Orthorhombic Ta5Mo from first principles

Ta5Mo was built from Ta5W (Cmmm) by replacing W by Mo.

We optimised the atoms and lattice with plane-wave r2SCAN in our DFT code, keeping the symmetry. For comparison we relaxed it with PBEsol (our DFT code).

Computing times, on virtual CPUs of a shared AMD EPYC server
Method | k-points | One run
r2SCAN (our DFT code) | 9×9×13 | 86 s on 1 CPU
PBEsol (our DFT code) | 9×9×13 | 54 s on 1 CPU
MS-PBEl (VASP) | 9×9×13 | not given
LAK (VASP) | 9×9×13 | not given
HSE06 (our DFT code) | 7×7×11 | 43 s on 8 CPUs
PBEsol+DMFT (w2dynamics) | 10×8×8 | not given
One run is the wall time to compute the 6-atom cell from scratch, at fixed geometry with those k-points, plus any analysis of its bands, orbitals and charges, which differs between methods. DMFT's k-points and times are for primitive cells, which can have fewer atoms, and one run covers its bands and all the iterations of its loop.

The plasma energy is the unscreened one, from the bands' slopes on the Fermi surface, which was sampled on a fine grid of its own, and not on the k-mesh. It is not the plasmon's energy, which is shifted by transitions between bands. Among metals that have been measured, Drude fits to optical data mostly come within 10% of such values for simple and noble metals. They are up to about 40% lower for transition metals and their compounds, and lower still for strongly correlated ones. The mean over directions is a root mean square. Spin-orbit coupling can matter with Ta: in tests on metals with 5d elements, it lowered the plasma energy by 5% typically and 17% at most. The resistivity is only the part that phonons cause in a perfect, ordered crystal, by the Boltzmann equation with harmonic phonons and no thermal expansion. In tests, half of 74 compounds measured 1.1 to 2 times r2SCAN's value, or 1.2 to 2.1 times PBEsol's, in part from their defects. A quarter measured more, carbides often several times as much, and a few about a third less than was computed. Spin-orbit coupling is left out, and can matter with Ta: in tests with Ta, W, Re, Ir and Pt, leaving it out put the resistivity 4 to 36% low. The mean over directions is the inverse of the mean conductivity, and is near a polycrystal's value.

The crystal is orthorhombic (Cmmm). Its primitive cell in POSCAR format:
Ta5Mo
1.0
2.3184 -6.9843 0
2.3184 6.9843 0
0 0 3.2609
Ta Mo
5 1
Direct
0 0 0
0.6596 0.3404 0
0.3404 0.6596 0
0.8289 0.1711 0.5
0.1711 0.8289 0.5
0.5 0.5 0.5

Property | r2SCAN | PBEsol
Formation energy (eV/atom) | −0.059 | −0.055
Volume per atom (Å³) | 17.60 | 17.22
Resistivity from phonons at 300 K (mean over directions), in μΩ cm | 18.8 | 15.9
Drude plasma energy (mean over directions), in eV | 6.76 | 7.07

It has no band gap in r2SCAN, and the states at the Fermi level are mainly Ta d. It has none in HSE06 either. Dynamical mean-field theory (PBEsol+DMFT in w2dynamics; U = 3.2 eV and J = 0.53 eV on Mo d) describes the paramagnet at 600 K. Such results depend on U and J. The paramagnet is a Fermi liquid. It has a mass enhancement of 1.0 and no large unscreened d moment.

At 0 K, r2SCAN finds no imaginary vibration in a supercell of 216 atoms.